Relaxed structures: Pd2PtC2

Biaxial strain was applied to Pd2PtC2 in the (010) plane. Positive strain is tensile. Indices refer to the conventional cell of the ordered crystal (C2). The atoms and the rest of the lattice relaxed, so that the only stress is the imposed one.

Pd2PtC2 (C2), -1.5% biaxial strain in the (010) plane, relaxed in r2SCAN:
{"group": "C2", "cell": {"a": 9.768, "b": 5.781, "c": 5.109, "beta": 120.43}, "sites": [["C", "4c", 0.0816, 0.3138, 0.8179], ["C", "4c", 0.1403, 0.7558, 0.3238], ["Pd", "2a", 0, 0.0377, 0], ["Pd", "2b", 0, 0.8287, 0.5], ["Pd", "4c", 0.2218, 0.5788, 0.0769], ["Pt", "4c", 0.1518, 0.4184, 0.5085]]}

Pd2PtC2 (C2), -1.5% biaxial strain in the (010) plane, relaxed in PBEsol:
{"group": "C2", "cell": {"a": 9.72, "b": 5.745, "c": 5.044, "beta": 120.68}, "sites": [["C", "4c", 0.0821, 0.3123, 0.8203], ["C", "4c", 0.1381, 0.756, 0.3197], ["Pd", "2a", 0, 0.0386, 0], ["Pd", "2b", 0, 0.8288, 0.5], ["Pd", "4c", 0.2231, 0.5801, 0.0764], ["Pt", "4c", 0.1513, 0.4179, 0.5047]]}

Pd2PtC2 (C2), -1.5% biaxial strain in the (010) plane, relaxed in HSE06:
{"group": "C2", "cell": {"a": 9.719, "b": 5.757, "c": 5.05, "beta": 120.04}, "sites": [["C", "4c", 0.0814, 0.3166, 0.8176], ["C", "4c", 0.1386, 0.7553, 0.3193], ["Pd", "2a", 0, 0.0432, 0], ["Pd", "2b", 0, 0.8241, 0.5], ["Pd", "4c", 0.2211, 0.5795, 0.0741], ["Pt", "4c", 0.1531, 0.415, 0.5088]]}

Pd2PtC2 (C2), -3% biaxial strain in the (010) plane, relaxed in r2SCAN:
{"group": "C2", "cell": {"a": 9.619, "b": 5.908, "c": 5.031, "beta": 120.43}, "sites": [["C", "4c", 0.082, 0.3158, 0.8225], ["C", "4c", 0.1398, 0.7527, 0.3217], ["Pd", "2a", 0, 0.0404, 0], ["Pd", "2b", 0, 0.8244, 0.5], ["Pd", "4c", 0.2231, 0.5795, 0.0774], ["Pt", "4c", 0.1531, 0.4195, 0.5087]]}

Pd2PtC2 (C2), -3% biaxial strain in the (010) plane, relaxed in PBEsol:
{"group": "C2", "cell": {"a": 9.572, "b": 5.87, "c": 4.967, "beta": 120.68}, "sites": [["C", "4c", 0.0826, 0.3144, 0.8253], ["C", "4c", 0.1374, 0.7534, 0.3166], ["Pd", "2a", 0, 0.0406, 0], ["Pd", "2b", 0, 0.8242, 0.5], ["Pd", "4c", 0.2244, 0.5809, 0.077], ["Pt", "4c", 0.1525, 0.419, 0.5048]]}

Pd2PtC2 (C2), -3% biaxial strain in the (010) plane, relaxed in HSE06:
{"group": "C2", "cell": {"a": 9.571, "b": 5.881, "c": 4.973, "beta": 120.04}, "sites": [["C", "4c", 0.0819, 0.3181, 0.8232], ["C", "4c", 0.1383, 0.7523, 0.3171], ["Pd", "2a", 0, 0.0457, 0], ["Pd", "2b", 0, 0.8202, 0.5], ["Pd", "4c", 0.2221, 0.5803, 0.0747], ["Pt", "4c", 0.1541, 0.4163, 0.5085]]}

Pd2PtC2 (C2), -4.5% biaxial strain in the (010) plane, relaxed in r2SCAN:
{"group": "C2", "cell": {"a": 9.47, "b": 6.04, "c": 4.953, "beta": 120.43}, "sites": [["C", "4c", 0.0828, 0.3175, 0.8277], ["C", "4c", 0.1399, 0.7492, 0.3207], ["Pd", "2a", 0, 0.044, 0], ["Pd", "2b", 0, 0.8213, 0.5], ["Pd", "4c", 0.2242, 0.5801, 0.0779], ["Pt", "4c", 0.1543, 0.4206, 0.5087]]}

Pd2PtC2 (C2), -4.5% biaxial strain in the (010) plane, relaxed in PBEsol:
{"group": "C2", "cell": {"a": 9.424, "b": 5.998, "c": 4.891, "beta": 120.68}, "sites": [["C", "4c", 0.0838, 0.3158, 0.8316], ["C", "4c", 0.1372, 0.7506, 0.3145], ["Pd", "2a", 0, 0.0432, 0], ["Pd", "2b", 0, 0.8211, 0.5], ["Pd", "4c", 0.2256, 0.5812, 0.0779], ["Pt", "4c", 0.1533, 0.4202, 0.5047]]}

Pd2PtC2 (C2), -4.5% biaxial strain in the (010) plane, relaxed in HSE06:
{"group": "C2", "cell": {"a": 9.423, "b": 6.012, "c": 4.896, "beta": 120.04}, "sites": [["C", "4c", 0.0828, 0.3194, 0.8295], ["C", "4c", 0.1386, 0.7491, 0.3164], ["Pd", "2a", 0, 0.0495, 0], ["Pd", "2b", 0, 0.8168, 0.5], ["Pd", "4c", 0.223, 0.5811, 0.0754], ["Pt", "4c", 0.1549, 0.4173, 0.5084]]}

Pd2PtC2 (C2), -4.5% biaxial strain in the (010) plane, other dimensions held, relaxed in r2SCAN:
{"group": "C2", "cell": {"a": 9.47, "b": 5.652, "c": 4.953, "beta": 120.43}, "sites": [["C", "4c", 0.08, 0.3111, 0.8198], ["C", "4c", 0.1344, 0.7543, 0.311], ["Pd", "2a", 0, 0.0376, 0], ["Pd", "2b", 0, 0.8356, 0.5], ["Pd", "4c", 0.2234, 0.579, 0.0725], ["Pt", "4c", 0.1529, 0.4191, 0.5032]]}

Pd2PtC2 (C2), -4.5% biaxial strain in the (010) plane, other dimensions held, relaxed in PBEsol:
{"group": "C2", "cell": {"a": 9.424, "b": 5.617, "c": 4.891, "beta": 120.68}, "sites": [["C", "4c", 0.0806, 0.311, 0.8212], ["C", "4c", 0.1317, 0.7536, 0.3053], ["Pd", "2a", 0, 0.0394, 0], ["Pd", "2b", 0, 0.8342, 0.5], ["Pd", "4c", 0.2244, 0.5806, 0.0712], ["Pt", "4c", 0.1531, 0.4179, 0.4996]]}

Pd2PtC2 (C2), -4.5% biaxial strain in the (010) plane, other dimensions held, relaxed in HSE06:
{"group": "C2", "cell": {"a": 9.423, "b": 5.629, "c": 4.896, "beta": 120.04}, "sites": [["C", "4c", 0.0801, 0.3144, 0.8194], ["C", "4c", 0.1319, 0.7534, 0.3041], ["Pd", "2a", 0, 0.0413, 0], ["Pd", "2b", 0, 0.831, 0.5], ["Pd", "4c", 0.2233, 0.5802, 0.0697], ["Pt", "4c", 0.1544, 0.4158, 0.5022]]}
